Crystal record: Ca4Sn2SeO7 (Pm)

This crystal was derived from Ca2SnS4 (Pbam) by replacing 12.5% of the S by Se in an ordered pattern, then replacing S by O.

How was it computed?
Structure relaxed by r2SCAN in a DFT program. Relaxed separately: the hybrid HSE06 and PBEsol.

Computing times, on virtual CPUs of a shared AMD EPYC server
Method | k-points | One run
r2SCAN | 4×3×7 | 1.7 min on 1 CPU
PBEsol | 4×3×7 | 55 s on 1 CPU
r2SCANh | 3×2×5 | 1.9 min on 2 CPUs
HSE06 | 4×3×7 | 2.1 min on 4 CPUs
One run is the wall time to compute the 14-atom cell from scratch, at fixed geometry with those k-points, plus any analysis of its bands, orbitals and charges, which differs between methods. Semilocal runs correct the energies, forces and stresses of r2SCANh for a coarse k-mesh, and a single run's time leaves them out.

Where are the atoms?
The crystal is monoclinic, Pm (No. 6), with a = 5.982 Å, b = 3.367 Å, c = 10.125 Å, β = 91.1°. Its sites are Se 1a (0.737, 0, 0.0536); O 1a (0.228, 0, 0.9291), 1a (0.275, 0, 0.4520), 1a (0.715, 0, 0.5564), 1b (0.887, 1/2, 0.7940), 1b (0.144, 1/2, 0.1871), 1b (0.368, 1/2, 0.6874), 1b (0.637, 1/2, 0.3275); Ca 1a (0.915, 0, 0.3231), 1a (0.075, 0, 0.6819), 1a (0.393, 0, 0.2240), 1a (0.583, 0, 0.7936); Sn 1b (0.042, 1/2, 0.9830), 1b (0.501, 1/2, 0.5073).

What is known of its stability?
At 0 K, r2SCAN finds no imaginary vibration at the zone centre.

What does the calculation predict?
Band gap (eV): r2SCAN gives 0.84, HSE06 gives 1.38, PBEsol gives 0.34
Formation energy (eV/atom): r2SCAN gives −2.463, HSE06 gives −2.274, PBEsol gives −2.319
Volume per atom (Å³): r2SCAN gives 14.57, HSE06 gives 14.58, PBEsol gives 14.40
Harmonic-mean electron mass (m_e): r2SCAN gives 0.323, HSE06 gives 0.326, PBEsol gives 0.259
Highest TO phonon at Γ (cm⁻¹): r2SCAN gives 609, PBEsol gives 585

In r2SCAN the gap is direct; the valence edge is mainly Se p.